Relaxed structures: PdNiGaAl

In PdNiGaAl, every Ni atom was replaced by Fe, Co or Pt. Each began in the structure of PdNiGaAl, and the atoms and the lattice relaxed within its symmetry.

PdPtGaAl (P4mm), held on the lattice of PdNiGaAl, relaxed in PBEsol (VASP):
{"group": "P4mm", "cell": {"a": 2.942, "c": 6.0}, "sites": [["Al", "1b", 0.5, 0.5, 0.7478], ["Ga", "1b", 0.5, 0.5, 0.2544], ["Pd", "1a", 0, 0, 0.5039], ["Pt", "1a", 0, 0, 0.9939]]}
